Crystal record: La4Au3Ga (Pmm2)

La4Au3Ga was modelled from La4Au3Ge (Pmm2) by replacing Ge by Ga.

Our DFT code relaxed the cell in r2SCAN, with our DFT code's soft PAW datasets, plane waves to 500 eV, Gaussian smearing of 0.1 eV. A copy was also relaxed with PBEsol (our DFT code), the machine-learned potential PET-OMat-S and mBEEF (VASP).

Computing times, on virtual CPUs of a shared AMD EPYC server
Method | k-points | One run
r2SCAN (our DFT code) | 9×8×3 | 1.8 min on 1 CPU
PBEsol (our DFT code) | 9×8×3 | 84 s on 1 CPU
mBEEF (VASP) | 9×8×3 | not given
r2SCAN+SOC (our DFT code) | 9×8×3 | 2.8 min on 2 CPUs
PET-OMat-S | n/a | under 1 s on 1 CPU
One run is the wall time to compute the 8-atom cell from scratch, at fixed geometry with those k-points, plus any analysis of its bands, orbitals and charges, which differs between methods.

r2SCAN: This metal's shear constants change too much with the k-mesh or smearing to give. mBEEF is a meta-GGA that was fitted to molecules, solids and adsorption together. The density of states is a broadened average over interpolated bands, and can be 20% or more from the value at the Fermi level itself.

The crystal is orthorhombic, Pmm2 (No. 25), with a = 4.095 Å, b = 4.712 Å, c = 11.559 Å. Its sites are Ga 1d (1/2, 1/2, 0.0548); La 1a (0, 0, 0.9982), 1b (0, 1/2, 0.2703), 1c (1/2, 0, 0.5004), 1d (1/2, 1/2, 0.7729); Au 1a (0, 0, 0.7208), 1b (0, 1/2, 0.5489), 1c (1/2, 0, 0.2174).

Property | r2SCAN | PBEsol | PET-OMat-S | mBEEF
Formation energy (eV/atom) | −0.817 | −0.710 | −0.760 | −0.873
Volume per atom (Å³) | 27.88 | 26.62 | 28.02 | 27.27
Bulk modulus (GPa) | 64 | n/a | n/a | n/a
Density of states at E_F (states/eV per atom) | 0.86 | 0.97 | n/a | 0.85
Highest phonon at Γ (cm⁻¹) | n/a | 147 | 137 | n/a

It has no band gap in r2SCAN.

At 0 K, PET-OMat-S finds a vibration that is very soft or unstable.